Relaxed structures: Ni3Cd2Sn2

The amount of In in Ni3Cd2Sn2 was varied, by putting it in place of one Sn atom in cells of 35 and 14 atoms. In each cell the atoms and the lattice relaxed.

In substituting for Sn in Ni3Cd2Sn2 (C2/m), 10% In, relaxed in PBE:
35
Lattice="-6.0807 6.3706 0.0887 -7.4926 -2.1218 5.037 4.6596 6.3636 4.8494" pbc="T T T"
Sn -2.299 4.25 1.051
Cd 0.452 2.095 1.45
Cd -5.604 4.262 1.548
Ni -3.922 2.135 1.688
Ni -3.915 6.366 1.684
Ni -3.54 4.245 3.347
Ni -3.586 8.488 3.343
Ni -3.587 -0.011 3.353
Cd -1.894 2.099 3.491
Cd -1.881 6.394 3.472
Cd -7.969 4.246 3.586
Sn 0.923 4.235 3.9
Sn -5.16 2.122 3.984
Sn -5.155 6.356 3.989
Sn -11.268 4.245 4.074
Ni -1.407 4.253 4.871
Ni -7.478 2.115 5.03
Ni -1.425 8.501 4.954
Ni -7.477 6.362 5.051
Sn 2.341 6.373 5.93
In -3.722 4.245 6.03
Sn -3.735 8.497 6.004
Sn -9.81 6.363 6.083
Cd -0.951 6.357 6.385
Cd -6.98 4.234 6.482
Cd -7.044 8.525 6.474
Ni -5.364 2.08 6.635
Ni -5.374 6.407 6.639
Ni -5.341 10.617 6.631
Ni -5.014 4.245 8.328
Ni -5.007 8.489 8.287
Cd -3.316 6.367 8.407
Cd -9.389 8.485 8.496
Sn -6.612 6.373 8.928
Ni -2.859 4.235 9.855

In substituting for Sn in Ni3Cd2Sn2 (C2/m), 25% In, relaxed in PBE:
14
Lattice="-6.0687 2.1308 0.136 1.4499 4.2637 -4.9429 1.4492 -4.2615 -4.9413" pbc="T T T"
Sn 0.586 0.009 -8.785
Ni -1.059 2.1 -8.163
Ni -0.679 0.002 -6.507
Cd 0.974 -2.147 -6.405
Cd 0.997 2.15 -6.421
Sn -2.26 2.119 -5.859
Ni -4.597 2.132 -4.874
In -0.847 -0.006 -3.827
Cd -4.124 0.01 -3.389
Cd -4.19 4.254 -3.369
Ni -2.507 2.165 -3.221
Ni -2.175 0.001 -1.541
Sn -3.748 2.142 -0.923
Ni -0.009 0.001 -0.011
